Relaxed structures: Mg

Biaxial strain was applied to pure Mg in the (10-10) plane. Positive strain is tensile. The atoms and the rest of the lattice relaxed, so that the only stress is the imposed one.

Mg (P63/mmc), relaxed in PBE+D3(BJ) (VASP):
{"group": "P6_3/mmc", "cell": {"a": 3.149, "c": 5.036}, "sites": [["Mg", "2c", "1/3", "2/3", 0.25]]}

Mg (P63/mmc), -1.5% biaxial strain in the (10-10) plane, relaxed in PBEsol (GPAW):
{"group": "Cmcm", "cell": {"a": 3.139, "b": 5.564, "c": 5.015}, "sites": [["Mg", "4c", 0, 0.3356, 0.75]]}

Mg (P63/mmc), -1.5% biaxial strain in the (10-10) plane, relaxed in PBE+D3(BJ) (VASP):
{"group": "Cmcm", "cell": {"a": 3.102, "b": 5.497, "c": 4.96}, "sites": [["Mg", "4c", 0, 0.3357, 0.75]]}

Mg (P63/mmc), -1.5% biaxial strain in the (10-10) plane, relaxed in r2SCAN (VASP):
{"group": "Cmcm", "cell": {"a": 3.137, "b": 5.556, "c": 5.024}, "sites": [["Mg", "4c", 0, 0.3357, 0.75]]}

Mg (P63/mmc), -1.5% biaxial strain in the (10-10) plane, relaxed in PBE (SIESTA):
{"group": "Cmcm", "cell": {"a": 3.166, "b": 5.61, "c": 5.04}, "sites": [["Mg", "4c", 0, 0.3347, 0.75]]}

Mg (P63/mmc), +1.5% biaxial strain in the (10-10) plane, relaxed in PBEsol (GPAW):
{"group": "Cmcm", "cell": {"a": 3.234, "b": 5.443, "c": 5.168}, "sites": [["Mg", "4c", 0, 0.3301, 0.75]]}

Mg (P63/mmc), +1.5% biaxial strain in the (10-10) plane, relaxed in PBE+D3(BJ) (VASP):
{"group": "Cmcm", "cell": {"a": 3.197, "b": 5.382, "c": 5.111}, "sites": [["Mg", "4c", 0, 0.3298, 0.75]]}

Mg (P63/mmc), +1.5% biaxial strain in the (10-10) plane, relaxed in r2SCAN (VASP):
{"group": "Cmcm", "cell": {"a": 3.232, "b": 5.455, "c": 5.177}, "sites": [["Mg", "4c", 0, 0.33, 0.75]]}

Mg (P63/mmc), +1.5% biaxial strain in the (10-10) plane, relaxed in PBE (SIESTA):
{"group": "Cmcm", "cell": {"a": 3.263, "b": 5.487, "c": 5.194}, "sites": [["Mg", "4c", 0, 0.3313, 0.75]]}

Mg (P63/mmc), +3% biaxial strain in the (10-10) plane, relaxed in PBEsol (GPAW):
{"group": "Cmcm", "cell": {"a": 3.282, "b": 5.395, "c": 5.244}, "sites": [["Mg", "4c", 0, 0.3272, 0.75]]}

Mg (P63/mmc), +3% biaxial strain in the (10-10) plane, relaxed in PBE+D3(BJ) (VASP):
{"group": "Cmcm", "cell": {"a": 3.244, "b": 5.339, "c": 5.187}, "sites": [["Mg", "4c", 0, 0.3268, 0.75]]}

Mg (P63/mmc), +3% biaxial strain in the (10-10) plane, relaxed in r2SCAN (VASP):
{"group": "Cmcm", "cell": {"a": 3.28, "b": 5.408, "c": 5.253}, "sites": [["Mg", "4c", 0, 0.3264, 0.75]]}

Mg (P63/mmc), +3% biaxial strain in the (10-10) plane, relaxed in PBE (SIESTA):
{"group": "Cmcm", "cell": {"a": 3.311, "b": 5.437, "c": 5.271}, "sites": [["Mg", "4c", 0, 0.329, 0.75]]}

Mg (P63/mmc), +3% biaxial strain in the (10-10) plane, other dimensions held, relaxed in PBEsol (GPAW):
{"group": "Cmcm", "cell": {"a": 3.282, "b": 5.519, "c": 5.244}, "sites": [["Mg", "4c", 0, 0.3302, 0.75]]}

Mg (P63/mmc), +3% biaxial strain in the (10-10) plane, other dimensions held, relaxed in PBE+D3(BJ) (VASP):
{"group": "Cmcm", "cell": {"a": 3.244, "b": 5.455, "c": 5.187}, "sites": [["Mg", "4c", 0, 0.33, 0.75]]}

Mg (P63/mmc), +3% biaxial strain in the (10-10) plane, other dimensions held, relaxed in r2SCAN (VASP):
{"group": "Cmcm", "cell": {"a": 3.28, "b": 5.516, "c": 5.253}, "sites": [["Mg", "4c", 0, 0.3297, 0.75]]}

Mg (P63/mmc), +3% biaxial strain in the (10-10) plane, other dimensions held, relaxed in PBE (SIESTA):
{"group": "Cmcm", "cell": {"a": 3.311, "b": 5.567, "c": 5.271}, "sites": [["Mg", "4c", 0, 0.3316, 0.75]]}
